Computed properties of Pd6SiSb2 (P-62m)

The starting structure is a calculated one from the Open Quantum Materials Database.

Our DFT code relaxed the cell in r2SCAN, with our DFT code's soft PAW datasets, plane waves to 500 eV, Gaussian smearing of 0.1 eV. A copy was also relaxed with PBEsol (our DFT code) and the machine-learned potential MACE-MPA-0.

Computing times, on virtual CPUs of a shared AMD EPYC server
Method | k-points | One run
r2SCAN (our DFT code) | 5×5×9 | 53 s on 1 CPU
r2SCAN (VASP) | 5×5×9 | not given
PBEsol (our DFT code) | 5×5×9 | 50 s on 1 CPU
MVS (VASP) | 5×5×9 | not given
r2SCAN+SOC (our DFT code) | 5×5×9 | 1.7 min on 1 CPU
HSE06 (our DFT code) | 5×5×9 | 77 s on 6 CPUs
MACE-MPA-0 | n/a | under 1 s on 1 CPU
One run is the wall time to compute the 9-atom cell from scratch, at fixed geometry with those k-points, plus any analysis of its bands, orbitals and charges, which differs between methods.

The density of states is a broadened average over interpolated bands, and can be 20% or more from the value at the Fermi level itself.

The crystal is hexagonal (P-62m). Its primitive cell in POSCAR format:
Pd6SiSb2
1.0
6.908 0 0
-3.454 5.9825 0
0 0 3.5904
Si Pd Sb
1 6 2
Direct
0 0 0
0.3748 0 0
0.6252 0.6252 0
0 0.3748 0
0.756 0 0.5
0.244 0.244 0.5
0 0.756 0.5
0.3333 0.6667 0.5
0.6667 0.3333 0.5

At 0 K, PBEsol finds no imaginary vibration at the zone centre.

Property | r2SCAN | PBEsol | MACE-MPA-0
Formation energy (eV/atom) | −0.534 | −0.563 | −0.537
Volume per atom (Å³) | 16.49 | 16.05 | 16.56
Bulk modulus (GPa) | n/a | 157 | 133
Density of states at E_F (states/eV per atom) | 0.40 | 0.37 | n/a
Shear modulus (GPa) | n/a | 36 | 32
Debye temperature from elasticity (K) | n/a | 249 | 235
Highest phonon at Γ (cm⁻¹) | n/a | 345 | 310

It has no band gap in r2SCAN. It has none in HSE06 either.